Crystal record: K2PdNiH6 (P-3m1)

The starting structure is a calculated one from the Alexandria database (agm004965002).

Method
Our DFT code relaxed the cell in r2SCAN, with our DFT code's soft PAW datasets, plane waves to 500 eV, Gaussian smearing of 0.1 eV. A copy was also relaxed with PBEsol (our DFT code) and the machine-learned potential PET-OMat-S.

Computing times, on virtual CPUs of a shared AMD EPYC server
Method | k-points | One run
r2SCAN (our DFT code) | 6×6×6 | 28 s on 1 CPU
r2SCAN (VASP) | 6×6×6 | not given
PBEsol (our DFT code) | 6×6×6 | 26 s on 1 CPU
r2SCAN (our DFT code, second run) | 6×6×6 | 19 s on 1 CPU
HSE06 (our DFT code) | 6×6×6 | 79 s on 4 CPUs
PET-OMat-S | n/a | under 1 s on 1 CPU
One run is the wall time to compute the 10-atom cell from scratch, at fixed geometry with those k-points, plus any analysis of its bands, orbitals and charges, which differs between methods.

The properties listed below are for a state with no moment on Ni. The density of states is a broadened average over interpolated bands, and can be 20% or more from the value at the Fermi level itself.

Properties
Property | Method and value
Formation energy (eV/atom) | r2SCAN gives −0.251, PBEsol gives −0.257, PET-OMat-S gives −0.219
Volume per atom (Å³) | r2SCAN gives 13.56, PBEsol gives 13.39, PET-OMat-S gives 14.02
Bulk modulus (GPa) | PBEsol gives 30, PET-OMat-S gives 29
Density of states at E_F (states/eV per atom) | r2SCAN gives 0.08, PBEsol gives 0.12
Shear modulus (GPa) | PBEsol gives 15, PET-OMat-S gives 15
Highest phonon at Γ (cm⁻¹) | PBEsol gives 1504, PET-OMat-S gives 1451

It has no band gap in r2SCAN.

Stability
At 0 K, PBEsol finds no imaginary vibration at the zone centre.

Structure
Trigonal, P-3m1 (No. 164), with a = 5.607 Å, c = 4.981 Å
H 6i (0.1245, 0.2489, 0.206)
K 2d (2/3, 1/3, 0.242)
Ni 1a (0, 0, 0)
Pd 1b (0, 0, 1/2)